Crystal record: Pb2Si4C5Ge (Cm)

This crystal was modelled from Sn2Si4C5Ge (Cm; itself made from SiC by substitution) by replacing Sn by Pb.

Structure relaxed by r2SCAN in the program VASP. Relaxed separately: PBEsol (GPAW) and the machine-learned potential PET-OMat-S.

Computing times, on virtual CPUs of a shared server
Method | k-points | One run
r2SCAN (VASP) | 10×6×10 | not given
r2SCAN (GPAW) | 10×6×10 | 28 min on 8 CPUs
PBEsol (GPAW) | 10×6×10 | 7.2 min on 8 CPUs
LAK (VASP) | 10×6×10 | not given
PET-OMat-S | n/a | under 1 s on 1 CPU
One run is the wall time to compute the 12-atom cell from scratch, at fixed geometry with those k-points, plus any analysis of its bands, orbitals and charges, which differs between methods.

The density of states is a broadened average over interpolated bands, and can be 20% or more from the value at the Fermi level itself. The formation energy's elemental references include diamond-cubic C.

Property | Method and value
Formation energy (eV/atom) | r2SCAN gives 0.470, PBEsol gives 0.522, PET-OMat-S gives 0.517
Volume per atom (Å³) | r2SCAN gives 14.15, PBEsol gives 14.06, PET-OMat-S gives 14.39
Bulk modulus (GPa) | PET-OMat-S gives 130
Density of states within 0.4 eV of E_F (states/eV per atom) | r2SCAN gives 0.07, PBEsol gives 0.09

It has no band gap in r2SCAN.

At 0 K, PET-OMat-S finds no imaginary vibration in a supercell of 24 atoms. In r2SCAN it is unstable against its elements.

data_Pb2Si4C5Ge
_symmetry_space_group_name_H-M 'Cm'
_symmetry_Int_Tables_number 8
_cell_length_a 17.498
_cell_length_b 3.375
_cell_length_c 6.092
_cell_angle_alpha 90
_cell_angle_beta 109.24
_cell_angle_gamma 90
loop_
_atom_site_label
_atom_site_fract_x
_atom_site_fract_y
_atom_site_fract_z
C1 0.9918 0 0.954
C2 0.6717 0 0.3931
C3 0.335 0 0.6619
C4 0.5141 0 0.5632
C5 0.1682 0 0.7843
Si1 0.6261 0 0.6329
Si2 0.2819 0 0.8909
Si3 0.7866 0 0.4963
Si4 0.4578 0 0.7864
Ge1 0.8164 0 0.1553
Pb1 0.9688 0 0.3089
Pb2 0.1317 0 0.123